Triclinic CaLa3Pd2Si2 from first principles

This crystal was derived from Ca2PtSi (P21/m) by replacing 75% of the Ca by La in an ordered pattern, then rearranging the La and Ca atoms into a pattern of space group P1, then replacing Pt by Pd.

Structure relaxed by r2SCAN in a DFT program. Also run on that structure: the hybrid HSE06. Relaxed separately: PBEsol and the machine-learned potential SevenNet-l3i5.

Computing times, on virtual CPUs of a shared AMD EPYC server
Method | k-points | One run
r2SCAN | 5×5×4 | 2.5 min on 4 CPUs
PBEsol | 5×5×4 | 2.7 min on 2 CPUs
r2SCAN+rVV10 | 5×5×4 | 2.9 min on 2 CPUs
HSE06 | 5×5×4 | 3 min on 8 CPUs
SevenNet-l3i5 | n/a | under 1 s on 1 CPU
One run is the wall time to compute the 16-atom cell from scratch, at fixed geometry with those k-points, plus any analysis of its bands, orbitals and charges, which differs between methods.

HSE06 tends to make a metal's bands too wide and its moments too large, so a GGA is often nearer to measurement. The density of states is a broadened average over interpolated bands, and can be 20% or more from the value at the Fermi level itself.

The crystal is triclinic, P1 (No. 1), with a = 7.421 Å, b = 7.431 Å, c = 8.437 Å, α = 73.1°, β = 73.1°, γ = 73.1°. Its sites are Si (0.802, 0.548, 0.288), (0.299, 0.051, 0.287), (0.699, 0.945, 0.708), (0.199, 0.454, 0.705); La (0.513, 0.263, 0.421), (0.011, 0.764, 0.417), (0.984, 0.225, 0.583), (0.514, 0.273, 0.931), (0.993, 0.245, 0.058), (0.496, 0.743, 0.060); Ca (0.481, 0.738, 0.576), (0.017, 0.760, 0.936); Pd (0.324, 0.078, 0.776), (0.822, 0.570, 0.778), (0.186, 0.431, 0.218), (0.677, 0.929, 0.220).

Method | Formation energy (eV/atom) | Volume per atom (Å³) | Density of states within 0.4 eV of E_F (states/eV per atom)
r2SCAN | −0.768 | 25.94 | 0.64
HSE06 | n/a | n/a | 0.51
PBEsol | −0.707 | 24.71 | 0.81
SevenNet-l3i5 | −0.757 | 25.63 | n/a

It has no band gap in r2SCAN, and the states at the Fermi level are mainly La d and Si p. It has none in HSE06 either.